Computed properties of YGa2Al3N6 (Cm)

YGa2Al3N6 was built from InGa2Al3N6 (Cm; itself made from GaN by substitution) by replacing In by Y.

ABINIT relaxed the cell in PBEsol, with PseudoDojo v0.4.1 norm-conserving pseudopotentials, a 42 Ha cutoff and 0.02 eV Gaussian smearing. A copy was also relaxed with the machine-learned potential MACE-MPA-0.

Computing times, on virtual CPUs of a shared server
Method | k-points | One run
PBEsol (ABINIT) | 5×5×5 | 4.9 min on 16 CPUs
MACE-MPA-0 | n/a | under 1 s on 1 CPU
One run is the wall time to compute the 12-atom cell from scratch, at fixed geometry with those k-points, plus any analysis of its bands, orbitals and charges, which differs between methods.

data_YGa2Al3N6
_symmetry_space_group_name_H-M 'Cm'
_symmetry_Int_Tables_number 8
_cell_length_a 5.656
_cell_length_b 9.776
_cell_length_c 5.102
_cell_angle_alpha 90
_cell_angle_beta 90.1
_cell_angle_gamma 90
loop_
_atom_site_label
_atom_site_fract_x
_atom_site_fract_y
_atom_site_fract_z
N1 0.3601 0.3076 0.8784
N2 0.1697 0.1627 0.3671
N3 0.2823 0 0.8675
N4 0.6566 0 0.4347
Al1 0.1681 0.1656 0.9937
Al2 0.317 0 0.5003
Ga1 0.3411 0.3254 0.4986
Y1 0.666 0 0.9719

Y has 4 N at 2.23 to 2.36 Å; Al has 4 N at 1.86 to 1.95 Å; Ga has 4 N at 1.95 to 2.03 Å.

At 0 K, MACE-MPA-0 finds no imaginary vibration in a supercell of 24 atoms.

Method | Band gap (eV) | Formation energy (eV/atom) | Volume per atom (Å³) | Bulk modulus (GPa)
PBEsol | 2.59 | −1.207 | 11.75 | n/a
MACE-MPA-0 | n/a | −1.142 | 12.05 | 157

In PBEsol the gap is nearly direct; the valence edge is mainly N p; the conduction edge is mainly N s and Ga s.